Relaxed structures: Ca2Pt2In3Ga

In Ca2Pt2In3Ga, one Ca atom in 8 (next to 3 Ga, 7 In and 3 Pt) was replaced by Y, Hf or Ta. All runs used one cell of 32 atoms, in which the atoms and the lattice relaxed.

Ca2Pt2In3Ga (Cm), relaxed in r2SCAN:
{"group": "Cm", "cell": {"a": 10.431, "b": 4.399, "c": 7.589, "beta": 90.93}, "sites": [["Ca", "2a", 0, 0, 0.9986], ["Ca", "2a", 0.3604, 0.5, 0.4753], ["Ga", "2a", 0.2773, 0, 0.1888], ["In", "2a", 0.0656, 0.5, 0.2966], ["In", "2a", 0.0791, 0.5, 0.6958], ["In", "2a", 0.2894, 0, 0.8], ["Pt", "2a", 0.1499, 0, 0.4851], ["Pt", "2a", 0.2223, 0.5, 0.0114]]}

Ca2Pt2In3Ga (Cm), relaxed in PBEsol:
{"group": "Cm", "cell": {"a": 10.33, "b": 4.374, "c": 7.53, "beta": 91.03}, "sites": [["Ca", "2a", 0.0014, 0, 0.998], ["Ca", "2a", 0.3594, 0.5, 0.4758], ["Ga", "2a", 0.2786, 0, 0.1898], ["In", "2a", 0.0631, 0.5, 0.2957], ["In", "2a", 0.0782, 0.5, 0.6959], ["In", "2a", 0.291, 0, 0.7997], ["Pt", "2a", 0.1495, 0, 0.4851], ["Pt", "2a", 0.2227, 0.5, 0.0117]]}

Ca2Pt2In3Ga (Cm), relaxed in HSE03:
{"group": "Cm", "cell": {"a": 10.455, "b": 4.405, "c": 7.642, "beta": 90.82}, "sites": [["Ca", "2a", 0.3618, 0.5, 0.4769], ["Ca", "2a", 0.4988, 0.5, 0.9982], ["Ga", "2a", 0.2757, 0, 0.1887], ["In", "2a", 0.0677, 0.5, 0.2967], ["In", "2a", 0.0798, 0.5, 0.695], ["In", "2a", 0.2884, 0, 0.8003], ["Pt", "2a", 0.1507, 0, 0.4858], ["Pt", "2a", 0.221, 0.5, 0.0101]]}

Ca2Pt2In3Ga (Cm), relaxed in HSE06:
{"group": "Cm", "cell": {"a": 10.444, "b": 4.401, "c": 7.637, "beta": 90.79}, "sites": [["Ca", "2a", 0.3619, 0.5, 0.4771], ["Ca", "2a", 0.4987, 0.5, 0.9982], ["Ga", "2a", 0.2755, 0, 0.1885], ["In", "2a", 0.068, 0.5, 0.2968], ["In", "2a", 0.0799, 0.5, 0.6949], ["In", "2a", 0.2883, 0, 0.8004], ["Pt", "2a", 0.1507, 0, 0.4859], ["Pt", "2a", 0.2209, 0.5, 0.0098]]}

Y substituting for Ca (next to 3 Ga, 7 In and 3 Pt) in Ca2Pt2In3Ga (Cm), 1 in 8, relaxed in r2SCAN:
32
Lattice="0 8.7966 0 -0.1185 -4.3983 7.5476 10.4462 0 -0.0085" pbc="T T T"
Y 0.037 0 0.007
Pt 7.619 0 0.084
Pt 2.3 2.185 0.082
Pt 7.547 4.398 0.078
Pt 2.3 6.612 0.082
Ga 2.902 0 1.439
Ga 8.119 2.207 1.424
Ga 2.881 4.398 1.422
Ga 8.119 6.59 1.424
In 5.873 0 2.214
In 0.624 2.2 2.239
In 5.862 4.398 2.232
In 0.624 6.597 2.239
Ca 8.915 0 3.57
Ca 3.7 2.195 3.581
Ca 8.918 4.398 3.597
Ca 3.7 6.601 3.581
Pt 1.49 0 3.662
Pt 6.728 2.199 3.653
Pt 1.497 4.398 3.652
Pt 6.728 6.598 3.653
In 0.724 -2.21 5.249
In 5.956 0 5.245
In 0.724 2.21 5.249
In 5.967 4.398 5.261
In 8.163 -2.194 6.026
In 2.926 0 6.038
In 8.163 2.194 6.026
In 2.95 4.398 6.018
Ca 5.106 -2.2 7.534
Ca -0.118 0 7.538
Ca 5.106 2.2 7.534

Y substituting for Ca (next to 3 Ga, 7 In and 3 Pt) in Ca2Pt2In3Ga (Cm), 1 in 8, relaxed in PBEsol:
32
Lattice="0 8.7468 0 -0.1238 -4.3734 7.4919 10.339 0 -0.0175" pbc="T T T"
Y 0.049 0 0.003
Pt 7.538 0 0.08
Pt 2.28 2.173 0.082
Pt 7.472 4.373 0.073
Pt 2.28 6.574 0.082
Ga 2.883 0 1.431
Ga 8.046 2.195 1.412
Ga 2.863 4.373 1.414
Ga 8.046 6.552 1.412
In 5.786 0 2.188
In 0.592 2.188 2.216
In 5.774 4.373 2.204
In 0.592 6.559 2.216
Ca 8.811 0 3.538
Pt 1.469 0 3.632
Ca 3.65 2.183 3.555
Pt 6.653 2.187 3.621
Pt 1.477 4.373 3.626
Ca 8.815 4.373 3.566
Ca 3.65 6.563 3.555
Pt 6.653 6.56 3.621
In 0.703 -2.197 5.21
In 5.882 0 5.201
In 0.703 2.197 5.21
In 5.893 4.373 5.217
In 8.092 -2.182 5.975
In 2.908 0 5.989
In 8.092 2.182 5.975
In 2.93 4.373 5.972
Ca 5.061 -2.189 7.468
Ca -0.11 0 7.477
Ca 5.061 2.189 7.468

Y substituting for Ca (next to 3 Ga, 7 In and 3 Pt) in Ca2Pt2In3Ga (Cm), 1 in 8, relaxed in HSE06:
32
Lattice="0 8.7984 0 -0.1107 -4.3992 7.5966 10.4475 0 0.0022" pbc="T T T"
Y 0.021 0 0.005
Pt 7.608 0 0.082
Pt 2.286 2.183 0.073
Pt 7.538 4.399 0.075
Pt 2.286 6.615 0.073
Ga 8.109 2.205 1.44
Ga 2.865 4.399 1.434
Ga 8.109 6.593 1.44
Ga 2.884 0 1.451
In 5.896 0 2.236
In 0.648 2.197 2.253
In 5.889 4.399 2.252
In 0.648 6.601 2.253
Ca 8.934 0 3.614
Ca 3.719 2.195 3.622
Ca 8.938 4.399 3.643
Ca 3.719 6.603 3.622
Pt 1.501 0 3.695
Pt 6.742 2.2 3.689
Pt 1.508 4.399 3.68
Pt 6.742 6.599 3.689
In 0.737 -2.213 5.278
In 5.972 0 5.28
In 0.737 2.213 5.278
In 5.979 4.399 5.295
In 8.162 -2.197 6.077
In 2.922 0 6.084
In 8.162 2.197 6.077
In 2.942 4.399 6.059
Ca 5.102 -2.202 7.586
Ca 10.327 0 7.587
Ca 5.102 2.202 7.586

Hf substituting for Ca (next to 3 Ga, 7 In and 3 Pt) in Ca2Pt2In3Ga (Cm), 1 in 8, relaxed in r2SCAN:
32
Lattice="0 8.7704 0 -0.123 -4.3852 7.5097 10.3878 0 -0.0153" pbc="T T T"
Hf 0.118 0 0.021
Pt 7.778 0 0.109
Pt 2.229 2.133 0.068
Pt 7.505 4.385 0.07
Pt 2.229 6.638 0.068
Ga 2.864 0 1.446
Ga 8.089 2.224 1.427
Ga 2.887 4.385 1.384
Ga 8.089 6.546 1.427
In 5.869 0 2.164
In 0.564 2.141 2.205
In 5.805 4.385 2.218
In 0.564 6.629 2.205
Ca 8.855 0 3.534
Ca 3.659 2.177 3.558
Pt 6.682 2.196 3.64
Pt 1.488 4.385 3.556
Ca 8.866 4.385 3.598
Ca 3.659 6.593 3.558
Pt 6.682 6.574 3.64
Pt 1.468 0 3.691
In 0.671 -2.271 5.226
In 5.901 0 5.213
In 0.671 2.271 5.226
In 5.956 4.385 5.268
In 2.931 4.385 5.949
In 8.142 -2.185 6
In 2.9 0 6.029
In 8.142 2.185 6
Ca 5.063 -2.201 7.49
Ca -0.109 0 7.502
Ca 5.063 2.201 7.49

Hf substituting for Ca (next to 3 Ga, 7 In and 3 Pt) in Ca2Pt2In3Ga (Cm), 1 in 8, relaxed in PBEsol:
32
Lattice="0 8.7139 0 -0.1272 -4.357 7.4642 10.29 0 -0.0226" pbc="T T T"
Hf 0.124 0 0.014
Pt 7.686 0 0.104
Pt 2.214 2.119 0.068
Pt 7.434 4.357 0.066
Pt 2.214 6.595 0.068
Ga 2.852 0 1.442
Ga 8.017 2.211 1.418
Ga 2.867 4.357 1.376
Ga 8.017 6.503 1.418
In 5.787 0 2.144
In 0.54 2.129 2.186
In 5.728 4.357 2.196
In 0.54 6.585 2.186
Ca 8.761 0 3.51
Ca 3.616 2.165 3.537
Pt 1.47 4.357 3.536
Ca 3.616 6.549 3.537
Pt 6.615 2.182 3.615
Ca 8.773 4.357 3.573
Pt 6.615 6.532 3.615
Pt 1.449 0 3.666
In 0.659 -2.253 5.191
In 5.833 0 5.178
In 0.659 2.253 5.191
In 5.89 4.357 5.234
In 2.915 4.357 5.911
In 8.077 -2.171 5.958
In 2.884 0 5.987
In 8.077 2.171 5.958
Ca 5.023 -2.187 7.437
Ca 5.023 2.187 7.437
Ca -0.103 0 7.451

Hf substituting for Ca (next to 3 Ga, 7 In and 3 Pt) in Ca2Pt2In3Ga (Cm), 1 in 8, relaxed in HSE06:
32
Lattice="0 8.7731 0 -0.1164 -4.3866 7.5582 10.3843 0 -0.0063" pbc="T T T"
Hf 0.096 0 0.026
Pt 7.752 0 0.104
Pt 2.216 2.129 0.061
Pt 7.495 4.387 0.07
Pt 2.216 6.644 0.061
Ga 8.081 2.219 1.438
Ga 2.872 4.387 1.395
Ga 8.081 6.554 1.438
Ga 2.851 0 1.457
In 5.884 0 2.187
In 0.587 2.144 2.222
In 5.825 4.387 2.236
In 0.587 6.629 2.222
Ca 8.866 0 3.576
Ca 3.676 2.178 3.595
Pt 1.494 4.387 3.587
Ca 8.875 4.387 3.636
Ca 3.676 6.595 3.595
Pt 1.474 0 3.72
Pt 6.693 2.197 3.673
Pt 6.693 6.576 3.673
In 5.915 0 5.25
In 0.686 -2.269 5.256
In 0.686 2.269 5.256
In 5.96 4.387 5.297
In 8.139 -2.188 6.05
In 8.139 2.188 6.05
In 2.921 4.387 5.99
In 2.893 0 6.072
Ca 5.058 -2.205 7.541
Ca -0.113 0 7.55
Ca 5.058 2.205 7.541

Ta substituting for Ca (next to 3 Ga, 7 In and 3 Pt) in Ca2Pt2In3Ga (Cm), 1 in 8, relaxed in r2SCAN:
32
Lattice="0 8.7872 0 -0.1241 -4.3936 7.4288 10.4051 0 -0.0158" pbc="T T T"
Ta 0.142 0 0.061
Pt 7.905 0 0.125
Pt 2.264 2.16 0.07
Pt 7.52 4.394 0.068
Pt 2.264 6.627 0.07
Ga 2.925 4.394 1.349
Ga 2.833 0 1.424
Ga 8.093 2.242 1.42
Ga 8.093 6.545 1.42
In 5.892 0 2.115
In 0.536 2.102 2.151
In 5.799 4.394 2.196
In 0.536 6.685 2.151
Ca 8.865 0 3.494
Ca 3.641 2.176 3.512
Pt 1.478 4.394 3.465
Ca 3.641 6.611 3.512
Pt 6.681 2.202 3.606
Ca 8.878 4.394 3.565
Pt 6.681 6.585 3.606
Pt 1.453 0 3.681
In 5.897 0 5.15
In 0.647 -2.341 5.202
In 0.647 2.341 5.202
In 5.972 4.394 5.232
In 8.166 -2.183 5.94
In 8.166 2.183 5.94
In 2.919 4.394 5.875
In 2.92 0 5.958
Ca 5.071 -2.214 7.4
Ca -0.093 0 7.417
Ca 5.071 2.214 7.4

Ta substituting for Ca (next to 3 Ga, 7 In and 3 Pt) in Ca2Pt2In3Ga (Cm), 1 in 8, relaxed in PBEsol:
32
Lattice="0 8.7306 0 -0.1306 -4.3653 7.3875 10.3007 0 -0.0265" pbc="T T T"
Ta 0.158 0 0.032
Pt 7.812 0 0.121
Pt 2.239 2.138 0.066
Pt 7.442 4.365 0.061
Pt 2.239 6.593 0.066
Ga 2.9 4.365 1.34
Ga 2.82 0 1.425
Ga 8.015 2.231 1.411
Ga 8.015 6.5 1.411
In 5.805 0 2.094
In 0.512 2.09 2.133
In 0.512 6.641 2.133
In 5.72 4.365 2.176
Pt 1.458 4.365 3.444
Ca 8.761 0 3.466
Ca 3.596 2.164 3.492
Ca 8.781 4.365 3.544
Ca 3.596 6.566 3.492
Pt 6.608 2.188 3.584
Pt 6.608 6.542 3.584
Pt 1.429 0 3.661
In 5.823 0 5.117
In 0.635 -2.316 5.16
In 0.635 2.316 5.16
In 5.904 4.365 5.206
In 2.902 4.365 5.837
In 8.096 -2.17 5.901
In 2.898 0 5.924
In 8.096 2.17 5.901
Ca 5.023 -2.197 7.352
Ca -0.091 0 7.372
Ca 5.023 2.197 7.352

Ta substituting for Ca (next to 3 Ga, 7 In and 3 Pt) in Ca2Pt2In3Ga (Cm), 1 in 8, relaxed in HSE03:
32
Lattice="0 8.796 0 -0.1199 -4.398 7.4689 10.4238 0 -0.0097" pbc="T T T"
Ta 0.118 0 0.081
Pt 7.9 0 0.122
Pt 2.261 2.16 0.065
Pt 7.53 4.398 0.068
Pt 2.261 6.636 0.065
Ga 2.829 0 1.428
Ga 8.103 2.236 1.428
Ga 2.919 4.398 1.355
Ga 8.103 6.56 1.428
In 5.913 0 2.131
In 0.553 2.105 2.164
In 5.825 4.398 2.21
In 0.553 6.691 2.164
Ca 8.892 0 3.528
Ca 3.661 2.179 3.54
Pt 1.481 4.398 3.486
Ca 3.661 6.617 3.54
Pt 6.705 2.205 3.632
Ca 8.901 4.398 3.596
Pt 6.705 6.591 3.632
Pt 1.459 0 3.703
In 0.66 -2.347 5.23
In 5.923 0 5.179
In 0.66 2.347 5.23
In 5.987 4.398 5.257
In 2.918 4.398 5.906
In 8.184 -2.189 5.981
In 2.92 0 5.99
In 8.184 2.189 5.981
Ca 5.076 -2.216 7.44
Ca 5.076 2.216 7.44
Ca -0.098 0 7.454

Ta substituting for Ca (next to 3 Ga, 7 In and 3 Pt) in Ca2Pt2In3Ga (Cm), 1 in 8, relaxed in HSE06:
32
Lattice="0 8.7957 0 -0.1191 -4.3978 7.453 10.4141 0 -0.0086" pbc="T T T"
Ta 0.113 0 0.094
Pt 7.889 0 0.118
Pt 2.263 2.164 0.066
Pt 7.525 4.398 0.069
Pt 2.263 6.632 0.066
Ga 2.827 0 1.422
Ga 8.095 2.233 1.424
Ga 2.918 4.398 1.352
Ga 8.095 6.562 1.424
In 5.909 0 2.126
In 0.555 2.107 2.16
In 5.822 4.398 2.206
In 0.555 6.689 2.16
Ca 8.883 0 3.522
Ca 3.657 2.179 3.533
Pt 1.477 4.398 3.479
Ca 3.657 6.617 3.533
Pt 6.698 2.205 3.625
Ca 8.891 4.398 3.591
Pt 6.698 6.591 3.625
Pt 1.455 0 3.693
In 0.661 -2.349 5.221
In 5.92 0 5.168
In 0.661 2.349 5.221
In 5.98 4.398 5.246
In 2.912 4.398 5.894
In 8.176 -2.189 5.969
In 2.918 0 5.975
In 8.176 2.189 5.969
Ca 5.074 -2.217 7.423
Ca -0.095 0 7.437
Ca 5.074 2.217 7.423
